Relaxed structures: LuNi2B2C

Films of LuNi2B2C with (100) faces were cut to different thicknesses. Each has the bulk's composition, and bare surfaces. Indices refer to the conventional cell of the ordered crystal (I4/mmm). The in-plane lattice was held at the bulk's, and all atoms relaxed.

The (100) surface of LuNi2B2C (I4/mmm), 3.5 Å film, relaxed in PBE:
12
Lattice="10.5549 0 0 0 3.471 0 0 0 14.7346" pbc="T T F"
C 0 1.736 6.356
B 1.468 1.736 6.52
B 9.087 1.736 6.52
Ni 2.566 0 6.565
Ni 7.989 0 6.565
Lu 5.277 1.736 6.886
Lu 0 0 7.848
B 3.81 0 8.214
B 6.745 0 8.214
Ni 2.711 1.736 8.17
Ni 7.844 1.736 8.17
C 5.277 0 8.379

The (100) surface of LuNi2B2C (I4/mmm), 3.5 Å film, relaxed in r2SCAN:
12
Lattice="10.5408 0 0 0 3.4408 0 0 0 14.7346" pbc="T T F"
C 0 1.72 6.368
B 1.464 1.72 6.523
B 9.077 1.72 6.523
Ni 2.555 0 6.586
Ni 7.985 0 6.586
Lu 5.27 1.72 6.881
Lu 0 0 7.853
Ni 2.715 1.72 8.149
Ni 7.826 1.72 8.149
B 3.806 0 8.212
B 6.734 0 8.212
C 5.27 0 8.366

The (100) surface of LuNi2B2C (I4/mmm), 5.2 Å film, relaxed in PBE:
18
Lattice="10.5549 0 0 0 3.471 0 0 0 16.4691" pbc="T T F"
C 0 1.736 6.415
Ni 2.564 0 6.547
Ni 7.991 0 6.547
B 1.437 1.736 6.596
Lu 5.277 1.736 6.61
B 9.118 1.736 6.596
Lu 0 0 8.235
B 3.751 0 8.235
C 5.277 0 8.235
B 6.804 0 8.235
Ni 2.657 1.736 8.235
Ni 7.898 1.736 8.235
Ni 2.564 0 9.922
Ni 7.991 0 9.922
B 1.437 1.736 9.874
Lu 5.277 1.736 9.859
B 9.118 1.736 9.874
C 0 1.736 10.055

The (100) surface of LuNi2B2C (I4/mmm), 5.2 Å film, relaxed in r2SCAN:
18
Lattice="10.5408 0 0 0 3.4408 0 0 0 16.4691" pbc="T T F"
C 0 1.72 6.422
Ni 2.56 0 6.572
Ni 7.98 0 6.572
B 1.43 1.72 6.617
Lu 5.27 1.72 6.618
B 9.111 1.72 6.617
Lu 0 0 8.235
B 3.743 0 8.235
C 5.27 0 8.235
B 6.797 0 8.235
Ni 2.646 1.72 8.235
Ni 7.894 1.72 8.235
Ni 2.56 0 9.897
Ni 7.98 0 9.897
B 1.43 1.72 9.852
Lu 5.27 1.72 9.851
B 9.111 1.72 9.852
C 0 1.72 10.047

The (100) surface of LuNi2B2C (I4/mmm), 6.9 Å film, relaxed in PBE:
24
Lattice="10.5549 0 0 0 3.471 0 0 0 18.2037" pbc="T T F"
C 0 1.736 6.401
Ni 2.562 0 6.54
Ni 7.992 0 6.54
B 1.447 1.736 6.563
B 9.108 1.736 6.563
Lu 5.277 1.736 6.706
Lu 0 0 8.117
B 3.764 0 8.223
B 6.791 0 8.223
Ni 2.642 1.736 8.23
Ni 7.913 1.736 8.23
C 5.277 0 8.251
Ni 2.636 0 9.974
Ni 7.919 0 9.974
C 0 1.736 9.953
B 1.513 1.736 9.98
B 9.042 1.736 9.98
Lu 5.277 1.736 10.086
Lu 0 0 11.498
B 3.83 0 11.641
B 6.725 0 11.641
Ni 2.715 1.736 11.664
Ni 7.84 1.736 11.664
C 5.277 0 11.802
